Relaxed structures: Sr2GeO4

In Sr2GeO4, every Ge atom was replaced by Si, Sn or Pb. Each began in the structure of Sr2GeO4, and the atoms and the lattice relaxed within its symmetry.

Sr2GeO4 (P21/m), relaxed in AM05 (VASP):
{"group": "P2_1/m", "cell": {"a": 5.786, "b": 5.927, "c": 6.925, "beta": 109.03}, "sites": [["Ge", "2e", 0.2589, 0.25, 0.8023], ["O", "2e", 0.4306, 0.25, 0.0689], ["O", "2e", 0.4574, 0.25, 0.6517], ["O", "4f", 0.047, 0.018, 0.745], ["Sr", "2e", 0.1828, 0.75, 0.0323], ["Sr", "2e", 0.283, 0.75, 0.5688]]}

Sr2GeO4 (P21/m), relaxed in MS-B86bl (VASP):
{"group": "P2_1/m", "cell": {"a": 5.804, "b": 5.993, "c": 7.013, "beta": 108.96}, "sites": [["Ge", "2e", 0.2532, 0.25, 0.8011], ["O", "2e", 0.4195, 0.25, 0.0623], ["O", "2e", 0.4514, 0.25, 0.6553], ["O", "4f", 0.048, 0.0206, 0.7445], ["Sr", "2e", 0.1855, 0.75, 0.0309], ["Sr", "2e", 0.2877, 0.75, 0.5704]]}

Sr2GeO4 (P21/m), relaxed in r2SCAN+rVV10 (our DFT code):
{"group": "P2_1/m", "cell": {"a": 5.695, "b": 5.79, "c": 6.947, "beta": 109.54}, "sites": [["Ge", "2e", 0.2476, 0.25, 0.7964], ["O", "2e", 0.4131, 0.25, 0.0611], ["O", "2e", 0.4477, 0.25, 0.6518], ["O", "4f", 0.039, 0.0151, 0.7394], ["Sr", "2e", 0.185, 0.75, 0.0319], ["Sr", "2e", 0.2923, 0.75, 0.571]]}

Sr2GeO4 (P21/m), relaxed in HSE06 (our DFT code):
{"group": "P2_1/m", "cell": {"a": 5.751, "b": 5.935, "c": 6.913, "beta": 109.08}, "sites": [["Ge", "2e", 0.258, 0.25, 0.8015], ["O", "2e", 0.4252, 0.25, 0.0641], ["O", "2e", 0.4559, 0.25, 0.6554], ["O", "4f", 0.051, 0.0212, 0.7451], ["Sr", "2e", 0.1809, 0.75, 0.0298], ["Sr", "2e", 0.2863, 0.75, 0.5694]]}

Sr2GeO4 (P21/m), relaxed in revPBE0 (our DFT code):
{"group": "P2_1/m", "cell": {"a": 5.791, "b": 6.01, "c": 6.945, "beta": 108.9}, "sites": [["Ge", "2e", 0.2604, 0.25, 0.8028], ["O", "2e", 0.4271, 0.25, 0.0643], ["O", "2e", 0.458, 0.25, 0.6569], ["O", "4f", 0.0545, 0.023, 0.7467], ["Sr", "2e", 0.1803, 0.75, 0.0291], ["Sr", "2e", 0.2853, 0.75, 0.5695]]}

Sr2SiO4 (P21/m), relaxed in r2SCAN (our DFT code):
{"group": "P2_1/m", "cell": {"a": 5.542, "b": 5.695, "c": 6.951, "beta": 109.13}, "sites": [["O", "2e", 0.3859, 0.25, 0.0396], ["O", "2e", 0.4358, 0.25, 0.6626], ["O", "4f", 0.0462, 0.0232, 0.7361], ["Si", "2e", 0.2375, 0.25, 0.7928], ["Sr", "2e", 0.1879, 0.75, 0.027], ["Sr", "2e", 0.2982, 0.75, 0.5721]]}

Sr2SiO4 (P21/m), relaxed in r2SCAN+rVV10 (our DFT code):
{"group": "P2_1/m", "cell": {"a": 5.502, "b": 5.647, "c": 6.945, "beta": 109.44}, "sites": [["O", "2e", 0.3825, 0.25, 0.039], ["O", "2e", 0.4339, 0.25, 0.6619], ["O", "4f", 0.0411, 0.0213, 0.7338], ["Si", "2e", 0.2336, 0.25, 0.7908], ["Sr", "2e", 0.1875, 0.75, 0.0267], ["Sr", "2e", 0.3029, 0.75, 0.574]]}

Sr2SiO4 (P21/m), relaxed in revPBE0 (our DFT code):
{"group": "P2_1/m", "cell": {"a": 5.598, "b": 5.794, "c": 6.963, "beta": 108.51}, "sites": [["O", "2e", 0.3918, 0.25, 0.0406], ["O", "2e", 0.4408, 0.25, 0.6644], ["O", "4f", 0.0547, 0.0266, 0.7402], ["Si", "2e", 0.2445, 0.25, 0.7962], ["Sr", "2e", 0.1884, 0.75, 0.027], ["Sr", "2e", 0.2907, 0.75, 0.5692]]}

Sr2SiO4 (P21/m), relaxed in AM05 (SIESTA):
{"group": "P2_1/m", "cell": {"a": 5.545, "b": 5.661, "c": 6.973, "beta": 108.9}, "sites": [["O", "2e", 0.385, 0.25, 0.0414], ["O", "2e", 0.4356, 0.25, 0.6602], ["O", "4f", 0.0421, 0.0201, 0.7356], ["Si", "2e", 0.237, 0.25, 0.7932], ["Sr", "2e", 0.191, 0.75, 0.0293], ["Sr", "2e", 0.2945, 0.75, 0.5709]]}

Sr2SnO4 (P21/m), unstable to distortion according to a learned potential, relaxed in r2SCAN (our DFT code):
{"group": "P2_1/m", "cell": {"a": 6.137, "b": 6.213, "c": 6.932, "beta": 109.03}, "sites": [["O", "2e", 0.4845, 0.25, 0.0931], ["O", "2e", 0.4919, 0.25, 0.6508], ["O", "4f", 0.0498, 0.0193, 0.7524], ["Sn", "2e", 0.2843, 0.25, 0.81], ["Sr", "2e", 0.1652, 0.75, 0.028], ["Sr", "2e", 0.2611, 0.75, 0.5571]]}

Sr2SnO4 (P21/m), unstable to distortion according to a learned potential, relaxed in PBEsol (our DFT code):
{"group": "P2_1/m", "cell": {"a": 6.118, "b": 6.188, "c": 6.881, "beta": 108.79}, "sites": [["O", "2e", 0.4903, 0.25, 0.0965], ["O", "2e", 0.4972, 0.25, 0.651], ["O", "4f", 0.05, 0.019, 0.7527], ["Sn", "2e", 0.2877, 0.25, 0.8118], ["Sr", "2e", 0.1642, 0.75, 0.0282], ["Sr", "2e", 0.2567, 0.75, 0.556]]}

Sr2SnO4 (P21/m), unstable to distortion according to a learned potential, relaxed in r2SCAN+rVV10 (our DFT code):
{"group": "P2_1/m", "cell": {"a": 6.109, "b": 6.12, "c": 6.925, "beta": 109.25}, "sites": [["O", "2e", 0.4811, 0.25, 0.0926], ["O", "2e", 0.4862, 0.25, 0.6473], ["O", "4f", 0.0448, 0.0165, 0.7507], ["Sn", "2e", 0.2804, 0.25, 0.8083], ["Sr", "2e", 0.1683, 0.75, 0.0306], ["Sr", "2e", 0.2632, 0.75, 0.5571]]}

Sr2SnO4 (P21/m), unstable to distortion according to a learned potential, relaxed in HSE06 (our DFT code):
{"group": "P2_1/m", "cell": {"a": 6.14, "b": 6.3, "c": 6.899, "beta": 108.79}, "sites": [["O", "2e", 0.4887, 0.25, 0.0944], ["O", "2e", 0.4988, 0.25, 0.6553], ["O", "4f", 0.0561, 0.0229, 0.7549], ["Sn", "2e", 0.2889, 0.25, 0.8124], ["Sr", "2e", 0.1615, 0.75, 0.0244], ["Sr", "2e", 0.2596, 0.75, 0.5565]]}

Sr2SnO4 (P21/m), unstable to distortion according to a learned potential, relaxed in revPBE0 (our DFT code):
{"group": "P2_1/m", "cell": {"a": 6.175, "b": 6.381, "c": 6.938, "beta": 108.69}, "sites": [["O", "2e", 0.4885, 0.25, 0.0942], ["O", "2e", 0.4998, 0.75, 0.3427], ["O", "4f", 0.0588, 0.0243, 0.7561], ["Sn", "2e", 0.2898, 0.25, 0.8133], ["Sr", "2e", 0.161, 0.75, 0.0228], ["Sr", "2e", 0.2609, 0.75, 0.5571]]}

Sr2SnO4 (P21/m), unstable to distortion according to a learned potential, relaxed in AM05 (SIESTA):
{"group": "P2_1/m", "cell": {"a": 6.175, "b": 6.197, "c": 6.948, "beta": 108.82}, "sites": [["O", "2e", 0.4914, 0.25, 0.0972], ["O", "2e", 0.495, 0.25, 0.6497], ["O", "4f", 0.0467, 0.0179, 0.7518], ["Sn", "2e", 0.2869, 0.25, 0.8124], ["Sr", "2e", 0.166, 0.75, 0.0296], ["Sr", "2e", 0.2563, 0.75, 0.5553]]}

Sr2PbO4 (P21/m), unstable to distortion according to a learned potential, relaxed in PBEsol (our DFT code):
{"group": "P2_1/m", "cell": {"a": 6.29, "b": 6.289, "c": 6.883, "beta": 108.01}, "sites": [["O", "2e", 0.4767, 0.75, 0.3462], ["O", "2e", 0.4821, 0.75, 0.8916], ["O", "4f", 0.0467, 0.0189, 0.7535], ["Pb", "2e", 0.3015, 0.25, 0.816], ["Sr", "2e", 0.1559, 0.75, 0.0281], ["Sr", "2e", 0.2364, 0.75, 0.5501]]}

Sr2PbO4 (P21/m), unstable to distortion according to a learned potential, relaxed in AM05 (VASP):
{"group": "P2_1/m", "cell": {"a": 6.34, "b": 6.372, "c": 6.925, "beta": 107.84}, "sites": [["O", "2e", 0.4726, 0.75, 0.3446], ["O", "2e", 0.4789, 0.75, 0.89], ["O", "4f", 0.0487, 0.0198, 0.7545], ["Pb", "2e", 0.3035, 0.25, 0.8175], ["Sr", "2e", 0.1552, 0.75, 0.0274], ["Sr", "2e", 0.2343, 0.75, 0.5496]]}

Sr2PbO4 (P21/m), unstable to distortion according to a learned potential, relaxed in MS-B86bl (VASP):
{"group": "P2_1/m", "cell": {"a": 6.367, "b": 6.481, "c": 7.034, "beta": 108.21}, "sites": [["O", "2e", 0.4806, 0.75, 0.3441], ["O", "2e", 0.4882, 0.75, 0.8941], ["O", "4f", 0.0473, 0.0204, 0.7545], ["Pb", "2e", 0.2978, 0.25, 0.8159], ["Sr", "2e", 0.1579, 0.75, 0.0255], ["Sr", "2e", 0.2431, 0.75, 0.5517]]}

Sr2PbO4 (P21/m), unstable to distortion according to a learned potential, relaxed in r2SCAN+rVV10 (our DFT code):
{"group": "P2_1/m", "cell": {"a": 6.275, "b": 6.202, "c": 6.936, "beta": 108.63}, "sites": [["O", "2e", 0.4915, 0.75, 0.8956], ["O", "2e", 0.4924, 0.75, 0.3531], ["O", "4f", 0.0395, 0.0152, 0.7517], ["Pb", "2e", 0.2923, 0.25, 0.8121], ["Sr", "2e", 0.1624, 0.75, 0.032], ["Sr", "2e", 0.2448, 0.75, 0.5516]]}

Sr2PbO4 (P21/m), unstable to distortion according to a learned potential, relaxed in HSE06 (our DFT code):
{"group": "P2_1/m", "cell": {"a": 6.295, "b": 6.396, "c": 6.908, "beta": 108.29}, "sites": [["O", "2e", 0.4795, 0.75, 0.3436], ["O", "2e", 0.4862, 0.75, 0.8949], ["O", "4f", 0.0512, 0.0223, 0.7552], ["Pb", "2e", 0.3, 0.25, 0.8154], ["Sr", "2e", 0.1546, 0.75, 0.0245], ["Sr", "2e", 0.2416, 0.75, 0.5509]]}

Sr2PbO4 (P21/m), unstable to distortion according to a learned potential, relaxed in revPBE0 (our DFT code):
{"group": "P2_1/m", "cell": {"a": 6.327, "b": 6.479, "c": 6.952, "beta": 108.35}, "sites": [["O", "2e", 0.4792, 0.75, 0.3417], ["O", "2e", 0.4869, 0.75, 0.8951], ["O", "4f", 0.0526, 0.0236, 0.756], ["Pb", "2e", 0.2998, 0.25, 0.816], ["Sr", "2e", 0.1544, 0.75, 0.0225], ["Sr", "2e", 0.2436, 0.75, 0.5507]]}

Sr2PbO4 (P21/m), held on the lattice of Sr2GeO4, relaxed in r2SCAN (our DFT code):
{"group": "P2_1/m", "cell": {"a": 5.732, "b": 5.858, "c": 6.95, "beta": 109.32}, "sites": [["O", "2e", 0.4646, 0.25, 0.097], ["O", "2e", 0.4843, 0.25, 0.6319], ["O", "4f", 0.0001, 0.0036, 0.2623], ["Pb", "2e", 0.2598, 0.25, 0.7952], ["Sr", "2e", 0.1745, 0.75, 0.0337], ["Sr", "2e", 0.2693, 0.75, 0.564]]}

Sr2PbO4 (P21/m), held on the lattice of Sr2GeO4, relaxed in PBEsol (our DFT code):
{"group": "P2_1/m", "cell": {"a": 5.722, "b": 5.836, "c": 6.896, "beta": 109.23}, "sites": [["O", "2e", 0.4714, 0.25, 0.1006], ["O", "2e", 0.4852, 0.25, 0.6302], ["O", "4f", 0.0004, 0.004, 0.2614], ["Pb", "2e", 0.2624, 0.25, 0.7974], ["Sr", "2e", 0.1748, 0.75, 0.0346], ["Sr", "2e", 0.2647, 0.75, 0.562]]}

Sr2PbO4 (P21/m), held on the lattice of Sr2GeO4, relaxed in r2SCAN+rVV10 (our DFT code):
{"group": "P2_1/m", "cell": {"a": 5.695, "b": 5.791, "c": 6.947, "beta": 109.54}, "sites": [["O", "2e", 0.4589, 0.25, 0.0956], ["O", "2e", 0.4804, 0.25, 0.6298], ["O", "4f", 0.0056, 0.0067, 0.2644], ["Pb", "2e", 0.2548, 0.25, 0.7925], ["Sr", "2e", 0.1774, 0.75, 0.0348], ["Sr", "2e", 0.2737, 0.75, 0.5656]]}

Sr2PbO4 (P21/m), held on the lattice of Sr2GeO4, relaxed in HSE06 (our DFT code):
{"group": "P2_1/m", "cell": {"a": 5.752, "b": 5.936, "c": 6.912, "beta": 109.08}, "sites": [["O", "2e", 0.4723, 0.25, 0.098], ["O", "2e", 0.4915, 0.25, 0.6365], ["O", "4f", 0.0088, 0.0017, 0.7406], ["Pb", "2e", 0.2671, 0.25, 0.7986], ["Sr", "2e", 0.1689, 0.75, 0.0308], ["Sr", "2e", 0.2644, 0.75, 0.5621]]}

Sr2PbO4 (P21/m), held on the lattice of Sr2GeO4, relaxed in revPBE0 (our DFT code):
{"group": "P2_1/m", "cell": {"a": 5.791, "b": 6.011, "c": 6.945, "beta": 108.89}, "sites": [["O", "2e", 0.4743, 0.25, 0.0984], ["O", "2e", 0.4946, 0.25, 0.639], ["O", "4f", 0.0128, 0.0039, 0.742], ["Pb", "2e", 0.27, 0.25, 0.8005], ["Sr", "2e", 0.1669, 0.75, 0.0293], ["Sr", "2e", 0.2626, 0.75, 0.5615]]}

Sr2PbO4 (P21/m), held on the lattice of Sr2GeO4, relaxed in AM05 (SIESTA):
{"group": "P2_1/m", "cell": {"a": 5.77, "b": 5.826, "c": 6.971, "beta": 109.2}, "sites": [["O", "2e", 0.4732, 0.25, 0.1023], ["O", "2e", 0.4827, 0.25, 0.6291], ["O", "4f", 0.0029, 0.0063, 0.2616], ["Pb", "2e", 0.2623, 0.25, 0.7993], ["Sr", "2e", 0.1769, 0.75, 0.036], ["Sr", "2e", 0.2645, 0.75, 0.5609]]}
